Relaxed structures: ZrNiSi2

A uniaxial stress strained ZrNiSi2 along [001]. Positive strain is tensile. Indices refer to the conventional cell of the ordered crystal (Pmn21). The atoms and the rest of the lattice relaxed, so that the only stress is the imposed one.

ZrNiSi2 (Pmn21), -3% uniaxial strain along [001], relaxed in PBE (VASP):
{"group": "Pmn2_1", "cell": {"a": 3.902, "b": 5.777, "c": 5.071}, "sites": [["Ni", "2a", 0, 0.9012, 0.864], ["Si", "2a", 0, 0.25, 0.1419], ["Si", "2a", 0, 0.8602, 0.3598], ["Zr", "2a", 0, 0.4123, 0.6342]]}

ZrNiSi2 (Pmn21), -1.5% uniaxial strain along [001], relaxed in PBE (VASP):
{"group": "Pmn2_1", "cell": {"a": 3.89, "b": 5.747, "c": 5.15}, "sites": [["Ni", "2a", 0, 0.9008, 0.8622], ["Si", "2a", 0, 0.2514, 0.142], ["Si", "2a", 0, 0.8616, 0.3613], ["Zr", "2a", 0, 0.4095, 0.6344]]}

ZrNiSi2 (Pmn21), +1.5% uniaxial strain along [001], relaxed in PBE (VASP):
{"group": "Pmn2_1", "cell": {"a": 3.865, "b": 5.691, "c": 5.306}, "sites": [["Ni", "2a", 0, 0.8995, 0.8548], ["Si", "2a", 0, 0.2536, 0.1431], ["Si", "2a", 0, 0.8639, 0.3666], ["Zr", "2a", 0, 0.4044, 0.6355]]}

ZrNiSi2 (Pmn21), +3% uniaxial strain along [001], relaxed in PBE (VASP):
{"group": "Pmn2_1", "cell": {"a": 3.854, "b": 5.655, "c": 5.385}, "sites": [["Ni", "2a", 0, 0.8982, 0.8476], ["Si", "2a", 0, 0.255, 0.1438], ["Si", "2a", 0, 0.8656, 0.3722], ["Zr", "2a", 0, 0.4012, 0.6364]]}

ZrNiSi2 (Pmn21), +3% uniaxial strain along [001], other dimensions held, relaxed in PBE (VASP):
{"group": "Pmn2_1", "cell": {"a": 3.877, "b": 5.72, "c": 5.385}, "sites": [["Ni", "2a", 0, 0.8993, 0.8467], ["Si", "2a", 0, 0.2556, 0.1449], ["Si", "2a", 0, 0.8657, 0.3706], ["Zr", "2a", 0, 0.4019, 0.6378]]}
